Relaxed structures from a DFT study of Be on Y's site in Y2O3 (Ia-3)

They can include metastable forms and reference structures, such as a clean host or a free molecule. Learned potentials proposed many of the starting structures, and made any amorphous part.

A periodic cell (BeO48Y31, charge +1), relaxed in HSE06:
80
Lattice="0 0 -10.6087 0 10.6087 0 10.6087 0 0" pbc="T T T"
Y 5.338 0.006 -10.596
Y 8.041 2.249 -10.583
Y 2.627 2.994 -10.581
Y 7.902 7.576 -10.596
O 0.646 9.678 -10.517
O 6.819 3.898 -9.566
O 3.85 1.39 -9.543
O 1.457 6.806 -9.526
O 9.818 1.339 -9.402
O 1.058 3.872 -9.227
O 6.284 6.756 -9.221
O 8.777 8.967 -9.25
O 4.113 9.131 -9.175
O 6.735 1.052 -9.106
O 3.924 4.265 -9.108
O 9.224 6.237 -9.128
Y 5.347 2.679 -8.319
Y 10.427 7.874 -8.346
Y 8.331 10.571 -7.96
Y 2.301 5.338 -7.943
Y 7.596 5.279 -7.946
Y 3.155 0.107 -7.844
Y 0.043 2.612 -7.661
Y 5.325 7.954 -7.582
O 1.428 0.967 -6.834
O 9.243 4.226 -6.82
O 3.919 6.378 -6.77
O 4.313 1.489 -6.654
O 6.357 3.809 -6.68
O 1.019 6.8 -6.684
O 6.694 9.582 -6.743
O 9.652 9.119 -6.634
O 9.194 1.385 -6.371
O 1.507 3.893 -6.365
O 6.803 6.693 -6.342
O 3.832 9.252 -6.294
Y 2.68 2.324 -5.272
Y 7.985 2.978 -5.315
Y 0.004 5.284 -5.323
Y 5.314 5.304 -5.295
Y 2.64 7.619 -5.27
Y 7.98 8.315 -5.301
Y 0.026 10.605 -5.278
Y 5.357 10.594 -5.219
O 3.834 3.916 -4.253
O 6.855 1.359 -4.208
O 9.136 6.689 -4.247
O 1.514 9.235 -4.103
O 1.085 1.52 -3.911
O 9.56 3.814 -3.934
O 4.256 6.792 -3.917
O 6.397 9.113 -3.883
O 3.936 1.062 -3.756
O 6.696 4.249 -3.824
O 1.372 6.34 -3.807
O 9.255 9.558 -3.805
Y 5.352 2.65 -2.971
Y 10.564 7.921 -2.995
Y 3.005 5.284 -2.66
Y 8.296 5.29 -2.656
Y 2.288 0.085 -2.583
Y 7.692 10.588 -2.582
Y 10.603 2.672 -2.301
Y 5.31 7.955 -2.313
O 1.39 4.258 -1.493
O 6.648 6.319 -1.517
O 3.913 9.575 -1.463
O 9.364 0.989 -1.381
O 4.247 3.778 -1.372
O 9.559 6.795 -1.374
O 6.415 1.472 -1.345
O 1.026 9.158 -1.244
O 9.127 3.914 -1.047
O 3.798 6.678 -1.04
O 6.773 9.214 -1.031
O 1.332 1.409 -0.938
Be 10.566 0.69 -0.199
Y 0.006 5.302 -0.025
Y 5.309 5.263 -0.004
Y 2.716 8.261 -0.033

A periodic cell (BeO48Y31, charge -1), relaxed in HSE06:
80
Lattice="0 0 -10.6087 0 10.6087 0 10.6087 0 0" pbc="T T T"
Y 2.629 2.962 -10.564
Y 0.002 5.291 -10.593
Y 7.95 7.616 -10.582
O 3.825 1.365 -9.566
O 6.77 3.912 -9.577
O 1.498 6.732 -9.565
O 8.92 9.109 -9.386
O 1.384 9.759 -9.404
O 1.06 3.838 -9.202
O 6.326 6.759 -9.227
O 4.229 9.08 -9.226
O 6.634 1.006 -9.132
O 9.36 1.71 -9.072
O 3.911 4.244 -9.119
O 9.252 6.315 -9.107
Y 10.565 8.051 -8.398
Y 5.319 2.633 -8.315
Y 2.98 0.023 -7.993
Y 8.328 0.044 -7.999
Y 7.621 5.275 -7.968
Y 2.296 5.326 -7.949
Y 10.577 2.658 -7.602
Y 5.325 7.954 -7.61
O 1.384 1.033 -6.787
O 3.935 6.348 -6.793
O 6.689 9.567 -6.79
O 4.244 1.484 -6.704
O 6.356 3.799 -6.68
O 9.226 4.285 -6.748
O 1.046 6.836 -6.699
O 9.633 9.146 -6.667
O 6.813 6.675 -6.353
O 3.791 9.228 -6.372
O 9.155 1.39 -6.251
O 1.508 3.956 -6.323
Y 10.607 0.011 -5.28
Y 2.656 2.31 -5.315
Y 7.978 2.998 -5.274
Y 0.002 5.334 -5.296
Y 5.316 5.298 -5.307
Y 2.649 7.609 -5.303
Y 7.986 8.317 -5.327
Y 5.311 10.604 -5.331
O 6.767 1.378 -4.281
O 3.826 3.913 -4.264
O 9.133 6.709 -4.236
O 1.51 9.223 -4.221
O 6.339 9.089 -3.963
O 1.093 1.494 -3.881
O 9.593 3.832 -3.898
O 4.253 6.767 -3.932
O 3.932 1.042 -3.832
O 6.697 4.263 -3.803
O 1.377 6.368 -3.779
O 9.232 9.553 -3.812
Y 5.313 2.637 -3.002
Y 10.599 7.997 -2.95
Y 7.602 0.008 -2.654
Y 2.987 5.262 -2.655
Y 2.345 10.598 -2.684
Y 8.329 5.308 -2.634
Y 10.565 2.592 -2.269
Y 5.333 7.924 -2.335
O 9.059 1.226 -1.68
O 1.395 4.187 -1.46
O 6.682 6.319 -1.498
O 3.944 9.517 -1.52
O 6.259 1.444 -1.388
O 4.234 3.772 -1.377
O 9.591 6.812 -1.358
O 1.093 9.208 -1.319
O 3.82 6.64 -1.076
O 6.783 9.198 -1.067
O 9.128 3.97 -1.013
O 1.475 1.17 -0.895
Be 1.032 10.392 -0.222
Y 7.992 2.273 -0.012
Y 5.309 5.265 -0.01
Y 2.722 8.243 -0.029
Y 5.32 10.583 -0.006

A periodic cell (BeO48Y31, net moment 1 μB), relaxed in HSE06:
80
Lattice="0 0 -10.6087 0 10.6087 0 10.6087 0 0" pbc="T T T"
Y 2.641 2.953 -10.574
Y 10.605 5.287 -10.596
Y 7.95 7.609 -10.589
O 3.85 1.364 -9.555
O 6.77 3.924 -9.58
O 1.497 6.719 -9.562
O 8.927 9.108 -9.382
O 1.377 9.766 -9.396
O 1.045 3.802 -9.192
O 6.327 6.766 -9.222
O 4.241 9.089 -9.221
O 6.709 1.051 -9.141
O 9.393 1.7 -9.141
O 3.902 4.241 -9.116
O 9.255 6.318 -9.107
Y 10.576 8.036 -8.393
Y 5.321 2.648 -8.306
Y 2.986 0.018 -7.988
Y 7.619 5.292 -7.964
Y 8.275 10.544 -7.957
Y 2.3 5.336 -7.947
Y 5.306 7.938 -7.603
Y 0.052 2.717 -7.513
O 1.391 1.048 -6.777
O 9.243 4.285 -6.752
O 3.927 6.343 -6.788
O 6.682 9.55 -6.791
O 4.253 1.481 -6.699
O 6.362 3.807 -6.683
O 1.041 6.831 -6.695
O 9.608 9.13 -6.659
O 9.141 1.401 -6.375
O 3.789 9.227 -6.367
O 1.507 3.954 -6.311
O 6.809 6.675 -6.349
Y 10.606 0.003 -5.291
Y 2.67 2.299 -5.293
Y 7.967 3.003 -5.287
Y 5.314 5.301 -5.302
Y -0.001 5.353 -5.274
Y 2.644 7.611 -5.299
Y 7.974 8.296 -5.301
Y 5.303 10.595 -5.318
O 6.781 1.373 -4.287
O 3.821 3.916 -4.264
O 9.133 6.712 -4.226
O 1.496 9.235 -4.229
O 6.341 9.089 -3.955
O 1.075 1.488 -3.885
O 9.587 3.821 -3.905
O 4.25 6.77 -3.93
O 3.93 1.036 -3.833
O 6.697 4.256 -3.807
O 1.373 6.375 -3.77
O 9.232 9.567 -3.813
Y 5.296 2.645 -3.019
Y 10.602 8.001 -2.94
Y 2.336 10.601 -2.677
Y 7.601 10.605 -2.655
Y 2.984 5.266 -2.65
Y 8.321 5.313 -2.64
Y 10.567 2.595 -2.267
Y 5.326 7.927 -2.329
O 9.049 1.229 -1.64
O 1.392 4.18 -1.453
O 6.678 6.321 -1.496
O 3.945 9.527 -1.506
O 6.242 1.453 -1.401
O 4.242 3.778 -1.376
O 9.591 6.805 -1.356
O 1.102 9.203 -1.316
O 3.815 6.647 -1.069
O 6.785 9.203 -1.06
O 9.111 3.966 -1.022
O 1.46 1.165 -0.876
Be 1.044 10.377 -0.221
Y 7.87 2.318 -0.126
Y 5.297 5.281 -0.004
Y 2.721 8.247 -0.018
Y 5.314 10.574 -0.006

A periodic cell (BeO48Y31, charge +3), relaxed in DD-RSH-CAM:
80
Lattice="0 0 -10.6087 0 10.6087 0 10.6087 0 0" pbc="T T T"
Y 5.341 0.024 -10.605
Y 0.018 5.299 -10.601
Y 8.048 2.254 -10.528
Y 2.716 3.061 -10.522
Y 2.784 8.266 -10.469
Be 10.397 10.408 -9.71
O 3.824 1.383 -9.615
O 6.864 3.875 -9.571
O 1.506 6.708 -9.559
O 9.226 9.291 -9.554
O 1.208 9.674 -9.298
O 9.739 1.208 -9.211
O 1.062 3.83 -9.232
O 9.244 6.37 -9.161
O 6.382 6.797 -9.241
O 4.247 9.127 -9.201
O 6.724 1.031 -9.127
O 3.942 4.245 -9.136
Y 5.349 2.647 -8.304
Y 0.003 7.938 -8.316
Y 2.966 0.032 -7.969
Y 7.634 5.296 -7.972
Y 2.321 5.309 -7.938
Y 8.299 10.569 -7.903
Y 0.038 2.59 -7.635
Y 5.311 7.923 -7.595
O 1.394 1.013 -6.763
O 9.244 4.202 -6.849
O 3.928 6.342 -6.773
O 6.675 9.525 -6.785
O 4.253 1.467 -6.736
O 6.361 3.811 -6.703
O 1.062 6.785 -6.693
O 9.57 9.1 -6.668
O 1.504 3.894 -6.386
O 6.791 6.665 -6.368
O 3.776 9.23 -6.356
O 9.148 1.353 -6.347
Y 0.008 5.256 -5.391
Y 5.31 10.603 -5.352
Y 2.696 2.335 -5.346
Y 7.957 2.98 -5.348
Y 5.322 5.285 -5.31
Y 2.673 7.577 -5.297
Y 7.921 8.276 -5.338
Y 10.597 10.603 -5.305
O 6.81 1.349 -4.264
O 9.114 6.648 -4.296
O 3.863 3.898 -4.242
O 1.48 9.181 -4.068
O 9.555 3.828 -3.971
O 1.109 1.51 -3.938
O 4.256 6.762 -3.908
O 6.331 9.119 -3.917
O 3.961 1.04 -3.831
O 6.709 4.232 -3.827
O 1.368 6.282 -3.845
O 9.214 9.519 -3.829
Y 10.501 7.809 -3.156
Y 5.372 2.652 -2.996
Y 2.402 0.055 -2.808
Y 3.037 5.274 -2.66
Y 8.273 5.269 -2.667
Y 7.574 10.51 -2.717
Y 0.044 2.806 -2.435
Y 5.282 7.92 -2.297
O 9.537 0.962 -1.481
O 1.438 4.166 -1.482
O 6.727 6.363 -1.489
O 6.548 1.465 -1.376
O 4.294 3.787 -1.367
O 9.647 6.826 -1.407
O 3.751 9.533 -1.446
O 1.165 1.137 -1.11
O 9.161 3.871 -1.089
O 6.734 9.217 -1.057
O 0.052 0.287 -0.98
O 3.846 6.677 -1.005
Y 5.377 5.287 -0.009
Y 7.992 7.646 -0.015

A periodic cell (BeO48Y31, charge +2, net moment 1 μB), relaxed in DD-RSH-CAM:
80
Lattice="0 0 -10.6087 0 10.6087 0 10.6087 0 0" pbc="T T T"
Y 5.326 0.018 -10.602
Y 7.998 2.285 -10.598
Y 2.631 3.002 -10.571
Y 7.92 7.586 -10.593
Y 2.828 8.167 -10.603
O 6.804 3.892 -9.559
O 3.844 1.384 -9.529
O 9.791 1.4 -9.45
O 1.441 6.853 -9.503
O 8.948 8.99 -9.32
O 1.068 3.895 -9.224
O 6.302 6.762 -9.215
O 4.112 9.124 -9.159
O 6.738 1.038 -9.127
O 3.929 4.259 -9.114
O 9.198 6.222 -9.132
Y 5.35 2.668 -8.313
Y 10.402 7.769 -8.244
Y 8.355 10.555 -7.994
Y 2.314 5.324 -7.929
Y 7.587 5.263 -7.94
Y 3.184 0.109 -7.807
Y 0.046 2.622 -7.664
Y 5.324 7.939 -7.564
O 1.436 0.963 -6.828
O 9.246 4.22 -6.814
O 6.713 9.569 -6.763
O 6.357 3.809 -6.68
O 3.918 6.369 -6.749
O 4.323 1.491 -6.644
O 1.036 6.761 -6.649
O 9.627 9.105 -6.625
O 9.197 1.373 -6.408
O 1.507 3.879 -6.372
O 6.8 6.687 -6.342
O 3.852 9.244 -6.277
Y 2.687 2.327 -5.279
Y 7.978 2.969 -5.329
Y 0.012 5.25 -5.316
Y 5.321 5.295 -5.288
Y 7.962 8.315 -5.298
Y 0.013 10.607 -5.287
Y 2.66 7.607 -5.25
Y 5.375 10.597 -5.233
O 9.143 6.682 -4.264
O 6.851 1.359 -4.205
O 3.841 3.905 -4.248
O 1.505 9.231 -4.058
O 1.091 1.521 -3.913
O 9.547 3.813 -3.939
O 4.262 6.773 -3.898
O 6.394 9.123 -3.88
O 3.932 1.051 -3.764
O 6.703 4.237 -3.826
O 1.378 6.329 -3.807
O 9.248 9.555 -3.809
Y 10.534 7.882 -3.06
Y 5.35 2.649 -2.976
Y 3.014 5.264 -2.663
Y 8.286 5.295 -2.665
Y 2.314 0.112 -2.628
Y 7.679 10.586 -2.59
Y 10.604 2.713 -2.33
Y 5.333 7.946 -2.319
O 1.396 4.257 -1.481
O 6.674 6.33 -1.506
O 9.336 1.063 -1.405
O 6.398 1.461 -1.355
O 4.25 3.78 -1.372
O 9.58 6.815 -1.384
O 3.853 9.535 -1.45
O 9.126 3.941 -1.063
O 0.985 9.173 -1.098
O 3.841 6.651 -1.032
O 6.757 9.215 -1.02
O 1.277 1.407 -0.917
Be 10.457 0.883 -0.249
Y 5.337 5.25 -0.003
Y 10.602 5.298 -0.025
O 0.553 9.761 -0.021

A periodic cell (BeO48Y31, charge +1), relaxed in DD-RSH-CAM:
80
Lattice="0 0 -10.6087 0 10.6087 0 10.6087 0 0" pbc="T T T"
Y 5.338 0.01 -10.602
Y 8.044 2.25 -10.585
Y 2.628 2.998 -10.582
Y 5.305 5.268 -10.607
Y 7.903 7.571 -10.592
O 0.657 9.688 -10.578
O 6.808 3.894 -9.562
O 3.862 1.395 -9.536
O 1.441 6.819 -9.514
O 9.818 1.34 -9.418
O 1.065 3.878 -9.224
O 6.288 6.75 -9.215
O 8.775 8.944 -9.227
O 4.103 9.143 -9.173
O 6.742 1.05 -9.113
O 3.92 4.262 -9.113
O 9.215 6.222 -9.131
Y 5.352 2.679 -8.321
Y 10.405 7.84 -8.318
Y 8.333 10.562 -7.961
Y 2.299 5.338 -7.942
Y 7.589 5.271 -7.945
Y 3.167 0.114 -7.832
Y 0.044 2.611 -7.662
Y 5.32 7.95 -7.577
O 1.436 0.974 -6.828
O 9.241 4.223 -6.81
O 3.914 6.377 -6.761
O 4.316 1.488 -6.652
O 6.359 3.816 -6.679
O 1.018 6.779 -6.679
O 6.699 9.575 -6.736
O 9.645 9.118 -6.628
O 9.202 1.386 -6.38
O 1.502 3.887 -6.37
O 6.796 6.697 -6.345
O 3.843 9.251 -6.294
Y 2.68 2.323 -5.269
Y 7.986 2.98 -5.316
Y 0.006 5.275 -5.316
Y 5.317 5.308 -5.29
Y 2.643 7.615 -5.271
Y 7.975 8.316 -5.292
Y 0.026 10.601 -5.283
Y 5.362 10.595 -5.22
O 3.842 3.915 -4.251
O 6.851 1.362 -4.204
O 9.141 6.689 -4.245
O 1.508 9.234 -4.11
O 1.088 1.511 -3.911
O 9.553 3.818 -3.93
O 4.251 6.788 -3.911
O 6.396 9.121 -3.877
O 3.936 1.066 -3.764
O 6.698 4.244 -3.828
O 1.379 6.345 -3.811
O 9.251 9.558 -3.809
Y 5.348 2.65 -2.972
Y 10.559 7.921 -3.004
Y 3.009 5.283 -2.658
Y 8.296 5.294 -2.656
Y 2.29 0.087 -2.589
Y 7.686 10.584 -2.582
Y 0.001 2.679 -2.302
Y 5.312 7.954 -2.307
O 1.395 4.264 -1.482
O 6.649 6.322 -1.507
O 3.911 9.574 -1.456
O 9.362 1.008 -1.386
O 4.247 3.788 -1.373
O 9.559 6.788 -1.379
O 6.421 1.467 -1.35
O 1.041 9.165 -1.27
O 9.134 3.915 -1.053
O 3.798 6.686 -1.04
O 6.77 9.21 -1.027
O 1.325 1.423 -0.949
Be 10.566 0.704 -0.219
Y 0.002 5.301 -0.023
Y 2.707 8.267 -0.034

A periodic cell (BeO48Y31, charge -1), relaxed in DD-RSH-CAM:
80
Lattice="0 0 -10.6087 0 10.6087 0 10.6087 0 0" pbc="T T T"
Y 2.637 2.963 -10.574
Y 0.004 5.293 -10.596
Y 7.945 7.608 -10.579
O 3.828 1.37 -9.555
O 6.762 3.914 -9.569
O 1.493 6.733 -9.561
O 8.902 9.083 -9.354
O 1.403 9.752 -9.421
O 1.065 3.84 -9.203
O 6.326 6.753 -9.22
O 4.24 9.088 -9.222
O 6.632 1.01 -9.142
O 3.902 4.241 -9.128
O 9.247 6.309 -9.117
O 9.323 1.733 -9.05
Y 10.561 8.043 -8.396
Y 5.317 2.638 -8.323
Y 2.987 0.015 -7.994
Y 8.323 0.043 -7.996
Y 7.612 5.278 -7.962
Y 2.288 5.325 -7.944
Y 10.57 2.66 -7.595
Y 5.324 7.953 -7.6
O 1.388 1.035 -6.789
O 3.931 6.348 -6.784
O 6.689 9.564 -6.778
O 4.242 1.474 -6.711
O 6.357 3.804 -6.685
O 9.22 4.285 -6.74
O 1.046 6.819 -6.696
O 9.627 9.153 -6.668
O 6.805 6.681 -6.352
O 3.799 9.222 -6.37
O 1.499 3.95 -6.325
O 9.159 1.398 -6.245
Y 10.607 0.01 -5.288
Y 2.652 2.304 -5.315
Y 7.974 3.007 -5.27
Y 0.002 5.329 -5.29
Y 5.318 5.296 -5.308
Y 2.647 7.601 -5.305
Y 7.982 8.322 -5.323
Y 5.311 10.6 -5.328
O 6.756 1.385 -4.282
O 3.829 3.911 -4.265
O 9.141 6.713 -4.231
O 1.503 9.219 -4.221
O 6.344 9.097 -3.956
O 1.093 1.481 -3.884
O 9.587 3.839 -3.894
O 4.254 6.762 -3.931
O 3.929 1.043 -3.846
O 6.697 4.261 -3.805
O 1.383 6.365 -3.786
O 9.231 9.552 -3.816
Y 5.304 2.635 -3.006
Y 10.604 7.993 -2.957
Y 7.592 0.017 -2.655
Y 2.997 5.264 -2.654
Y 2.349 10.596 -2.69
Y 8.332 5.306 -2.632
Y 10.573 2.595 -2.274
Y 5.336 7.928 -2.33
O 9.039 1.262 -1.701
O 1.402 4.185 -1.452
O 6.685 6.322 -1.491
O 3.946 9.509 -1.515
O 6.253 1.44 -1.396
O 4.239 3.787 -1.381
O 9.588 6.809 -1.363
O 1.123 9.205 -1.329
O 3.831 6.645 -1.074
O 6.781 9.198 -1.066
O 9.143 3.97 -1.017
O 1.49 1.16 -0.905
Be 1.062 10.381 -0.234
Y 7.983 2.282 -0.017
Y 5.312 5.263 -0.006
Y 2.731 8.247 -0.02
Y 5.315 10.592 -0.015

A periodic cell (BeO48Y31, net moment 1 μB), relaxed in DD-RSH-CAM:
80
Lattice="0 0 -10.6087 0 10.6087 0 10.6087 0 0" pbc="T T T"
Y 2.643 2.959 -10.57
Y 10.608 5.288 -10.595
Y 7.942 7.603 -10.585
O 3.853 1.367 -9.552
O 6.764 3.919 -9.576
O 1.49 6.724 -9.551
O 8.906 9.088 -9.355
O 1.394 9.764 -9.411
O 1.047 3.809 -9.185
O 6.325 6.755 -9.219
O 4.24 9.091 -9.215
O 6.707 1.056 -9.149
O 9.392 1.714 -9.144
O 3.898 4.241 -9.124
O 9.249 6.313 -9.117
Y 10.563 8.027 -8.393
Y 5.316 2.647 -8.312
Y 2.993 0.019 -7.989
Y 7.613 5.297 -7.96
Y 8.274 10.549 -7.953
Y 2.293 5.332 -7.946
Y 5.313 7.939 -7.6
Y 0.052 2.717 -7.504
O 1.393 1.047 -6.772
O 3.923 6.348 -6.786
O 6.688 9.553 -6.784
O 4.253 1.471 -6.704
O 6.369 3.81 -6.688
O 9.237 4.281 -6.745
O 1.045 6.824 -6.696
O 9.609 9.144 -6.659
O 9.148 1.405 -6.364
O 3.797 9.22 -6.37
O 1.494 3.946 -6.313
O 6.8 6.679 -6.345
Y 10.602 0.007 -5.283
Y 2.67 2.292 -5.298
Y 7.97 3.005 -5.277
Y 5.311 5.298 -5.305
Y 10.604 5.354 -5.275
Y 2.645 7.606 -5.296
Y 7.979 8.3 -5.303
Y 5.301 10.593 -5.319
O 6.767 1.375 -4.29
O 3.824 3.908 -4.26
O 9.141 6.717 -4.219
O 1.489 9.228 -4.228
O 6.346 9.092 -3.954
O 1.082 1.484 -3.883
O 9.586 3.836 -3.901
O 4.25 6.761 -3.928
O 3.927 1.041 -3.841
O 6.697 4.256 -3.814
O 1.375 6.373 -3.779
O 9.229 9.559 -3.812
Y 5.3 2.646 -3.022
Y -0.001 7.998 -2.94
Y 7.594 0.001 -2.664
Y 2.336 10.598 -2.682
Y 2.99 5.268 -2.647
Y 8.323 5.312 -2.636
Y 10.564 2.6 -2.276
Y 5.324 7.929 -2.326
O 9.024 1.262 -1.675
O 6.68 6.325 -1.491
O 3.947 9.524 -1.498
O 6.24 1.448 -1.4
O 4.24 3.783 -1.381
O 1.396 4.175 -1.445
O 9.587 6.804 -1.358
O 1.123 9.208 -1.319
O 3.824 6.648 -1.069
O 6.784 9.202 -1.066
O 9.118 3.969 -1.022
O 1.47 1.16 -0.886
Be 1.074 10.374 -0.229
Y 7.866 2.319 -0.133
Y 5.298 5.277 -0.006
Y 2.722 8.245 -0.016
Y 5.317 10.57 -0.001

A periodic cell (BeO48Y31, charge +2, atomic moments summing to 0.9 μB), relaxed in r2SCAN:
80
Lattice="0 0 -10.6087 0 10.6087 0 10.6087 0 0" pbc="T T T"
Y 7.92 2.316 -10.594
Be 9.829 0.208 -10.481
Y 2.706 3.024 -10.547
Y 2.788 8.277 -10.475
O 9.235 9.41 -9.789
O 3.802 1.37 -9.578
O 6.803 3.935 -9.558
O 1.502 6.658 -9.619
O 9.59 1.392 -9.337
O 1.05 3.808 -9.252
O 6.379 6.823 -9.251
O 9.237 6.39 -9.174
O 4.332 9.11 -9.215
O 6.677 1.043 -9.117
O 3.926 4.26 -9.134
O 1.523 9.431 -9.046
Y 0.019 7.98 -8.363
Y 5.319 2.663 -8.288
Y 2.301 5.306 -7.965
Y 7.638 5.318 -7.976
Y 8.329 10.591 -8
Y 3.023 0.009 -7.929
Y 0.02 2.589 -7.687
Y 5.328 7.935 -7.6
O 9.252 4.213 -6.857
O 1.392 1.017 -6.776
O 3.921 6.34 -6.803
O 6.702 9.561 -6.822
O 4.275 1.508 -6.674
O 6.362 3.815 -6.697
O 1.032 6.792 -6.708
O 9.571 9.107 -6.732
O 9.138 1.347 -6.393
O 1.498 3.891 -6.391
O 6.804 6.671 -6.356
O 3.817 9.228 -6.315
Y 0.013 5.236 -5.366
Y 5.351 0.002 -5.33
Y 2.66 2.325 -5.322
Y 7.963 2.969 -5.348
Y 5.308 5.29 -5.317
Y 2.662 7.582 -5.313
Y 7.935 8.303 -5.349
Y 10.6 10.599 -5.326
O 6.836 1.364 -4.255
O 3.825 3.907 -4.259
O 9.115 6.649 -4.312
O 1.489 9.176 -4.104
O 1.06 1.464 -3.877
O 9.566 3.756 -3.933
O 4.242 6.762 -3.924
O 6.346 9.102 -3.934
O 3.955 1.035 -3.819
O 6.702 4.254 -3.834
O 1.356 6.288 -3.834
O 9.228 9.542 -3.84
Y 10.504 7.836 -3.144
Y 5.344 2.661 -3.004
Y 2.415 0.021 -2.769
Y 2.987 5.256 -2.656
Y 8.286 5.273 -2.678
Y 7.622 10.573 -2.635
Y 10.51 2.593 -2.302
Y 5.289 7.929 -2.326
O 1.374 4.075 -1.514
O 6.722 6.363 -1.513
O 3.801 9.515 -1.464
O 6.361 1.484 -1.387
O 4.276 3.793 -1.374
O 9.651 6.835 -1.412
O 9.234 0.896 -1.304
O 9.094 3.909 -1.07
O 6.737 9.224 -1.06
O 1.464 1.158 -0.951
O 3.819 6.657 -1.036
O 0.89 10.533 -0.512
Y 5.316 0.016 -0.001
Y 0.008 5.279 -0.018
Y 5.343 5.312 -0.012
Y 7.987 7.663 -0.043
